Relaxed structures: LiAgS

In LiAgS, every S atom was replaced by O, Se or Te. Each began in the structure of LiAgS, and the atoms and the lattice relaxed within its symmetry.

LiAgS (F-43m), relaxed in LDA (ABINIT):
{"group": "F-43m", "cell": {"a": 5.821}, "sites": [["Ag", "4d", 0.25, 0.25, 0.75], ["Li", "4c", 0.25, 0.25, 0.25], ["S", "4a", 0, 0, 0]]}

LiAgS (F-43m), relaxed in MS2 (GPAW):
{"group": "F-43m", "cell": {"a": 5.972}, "sites": [["Ag", "4d", 0.25, 0.25, 0.75], ["Li", "4c", 0.25, 0.25, 0.25], ["S", "4a", 0, 0, 0]]}

LiAgS (F-43m), relaxed in PBE+D3(BJ) (CP2K):
{"group": "F-43m", "cell": {"a": 5.891}, "sites": [["Ag", "4d", 0.25, 0.25, 0.75], ["Li", "4c", 0.25, 0.25, 0.25], ["S", "4a", 0, 0, 0]]}

LiAgO (F-43m), unstable to distortion according to a learned potential, relaxed in PBEsol (VASP):
{"group": "F-43m", "cell": {"a": 5.308}, "sites": [["Ag", "4d", 0.25, 0.25, 0.75], ["Li", "4c", 0.25, 0.25, 0.25], ["O", "4a", 0, 0, 0]]}

LiAgO (F-43m), unstable to distortion according to a learned potential, relaxed in MS2 (GPAW):
{"group": "F-43m", "cell": {"a": 5.345}, "sites": [["Ag", "4d", 0.25, 0.25, 0.75], ["Li", "4c", 0.25, 0.25, 0.25], ["O", "4a", 0, 0, 0]]}

LiAgO (F-43m), unstable to distortion according to a learned potential, relaxed in PBE+D3(BJ) (CP2K):
{"group": "F-43m", "cell": {"a": 5.323}, "sites": [["Ag", "4d", 0.25, 0.25, 0.75], ["Li", "4c", 0.25, 0.25, 0.25], ["O", "4a", 0, 0, 0]]}

LiAgSe (F-43m), relaxed in PBEsol (VASP):
{"group": "F-43m", "cell": {"a": 6.145}, "sites": [["Ag", "4d", 0.25, 0.25, 0.75], ["Li", "4c", 0.25, 0.25, 0.25], ["Se", "4a", 0, 0, 0]]}

LiAgSe (F-43m), relaxed in PBE+D3(BJ) (CP2K):
{"group": "F-43m", "cell": {"a": 6.139}, "sites": [["Ag", "4d", 0.25, 0.25, 0.75], ["Li", "4c", 0.25, 0.25, 0.25], ["Se", "4a", 0, 0, 0]]}

LiAgTe (F-43m), relaxed in PBEsol (VASP):
{"group": "F-43m", "cell": {"a": 6.501}, "sites": [["Ag", "4d", 0.25, 0.25, 0.75], ["Li", "4c", 0.25, 0.25, 0.25], ["Te", "4a", 0, 0, 0]]}

LiAgTe (F-43m), relaxed in PBE+D3(BJ) (CP2K):
{"group": "F-43m", "cell": {"a": 6.508}, "sites": [["Ag", "4d", 0.25, 0.25, 0.75], ["Li", "4c", 0.25, 0.25, 0.25], ["Te", "4a", 0, 0, 0]]}

LiAgSe (F-43m), held on the lattice of LiAgS, relaxed in PBEsol (VASP):
{"group": "F-43m", "cell": {"a": 5.898}, "sites": [["Ag", "4d", 0.25, 0.25, 0.75], ["Li", "4c", 0.25, 0.25, 0.25], ["Se", "4a", 0, 0, 0]]}

LiAgSe (F-43m), held on the lattice of LiAgS, relaxed in PBE+D3(BJ) (CP2K):
{"group": "F-43m", "cell": {"a": 5.891}, "sites": [["Ag", "4d", 0.25, 0.25, 0.75], ["Li", "4c", 0.25, 0.25, 0.25], ["Se", "4a", 0, 0, 0]]}
